Relaxed structures: Al

In pure Al, a fraction x of the Al atoms was replaced by Ti. Every composition used one cell of 4 atoms, and the atoms and the lattice relaxed.

TiAl3 (Pm-3m), relaxed in PBEsol (VASP):
{"group": "Pm-3m", "cell": {"a": 3.949}, "sites": [["Al", "3c", 0, 0.5, 0.5], ["Ti", "1a", 0, 0, 0]]}

Ti3Al (Pm-3m), relaxed in PBEsol (VASP):
{"group": "Pm-3m", "cell": {"a": 4.001}, "sites": [["Al", "1b", 0.5, 0.5, 0.5], ["Ti", "3d", 0, 0, 0.5]]}

Ti3Al (Pm-3m), relaxed in LAK (VASP):
{"group": "Pm-3m", "cell": {"a": 4.095}, "sites": [["Al", "1b", 0.5, 0.5, 0.5], ["Ti", "3d", 0, 0, 0.5]]}
